Monoclinic Sn4Pb6SeS3Te6 from first principles

This crystal was built from Sn2Ge3Se2Te3 (R-3m; itself made from GeTe by substitution) by replacing Ge by Pb, then replacing 75% of the Se by S in an ordered pattern.

Method
The geometry is from PBEsol (VASP, 450 eV cutoff) under symmetry constraints. Single-point runs followed with the hybrid HSE06 (VASP). Values from the machine-learned potential PET-OMat-S follow a separate relaxation.

Computing times, on virtual CPUs of a shared Intel Xeon server
Method | k-points | One run
PBEsol (VASP) | 5×3×1 | 5.7 min on 2 CPUs
HSE06 (VASP) | 3×2×1 | 2.7 min on 16 CPUs
PET-OMat-S | n/a | under 1 s on 1 CPU
One run is the wall time to compute the 20-atom cell from scratch, at fixed geometry with those k-points, plus any analysis of its bands, orbitals and charges, which differs between methods.

Spin-orbit coupling is left out of the properties listed below, though the crystal holds Pb and Te. The formation energy's elemental references include the S8 molecule.

Structure
The crystal is monoclinic (Pm). Its primitive cell in fractional coordinates:
a, b, c = 4.38, 7.572, 18.005 Å; α, β, γ = 98.05°, 90°, 90°
Pb 0.5 0.8995 0.1834
Pb 0 0.3861 0.1813
Pb 0.5 0.1056 0.8186
Pb 0 0.6098 0.8197
Pb 0 0.0043 0.9976
Pb 0.5 0.492 0.9962
S 0 0.3008 0.9061
S 0.5 0.804 0.9082
S 0.5 0.1978 0.0901
Se 0 0.6963 0.0909
Sn 0 0.7966 0.3962
Sn 0.5 0.3003 0.3972
Sn 0 0.2025 0.6049
Sn 0.5 0.7021 0.6049
Te 0 0.0987 0.2953
Te 0.5 0.5976 0.2921
Te 0.5 0.0002 0.5007
Te 0 0.5005 0.501
Te 0 0.902 0.7075
Te 0.5 0.4033 0.7083

Properties
Property | Method and value
Band gap (eV) | PBEsol gives 0.00, HSE06 gives 0.26
Formation energy (eV/atom) | PBEsol gives −0.397, PET-OMat-S gives −0.411
Volume per atom (Å³) | PBEsol gives 29.56, PET-OMat-S gives 31.33

It has no band gap in PBEsol.

Stability
At 0 K, PET-OMat-S finds it unstable against strain.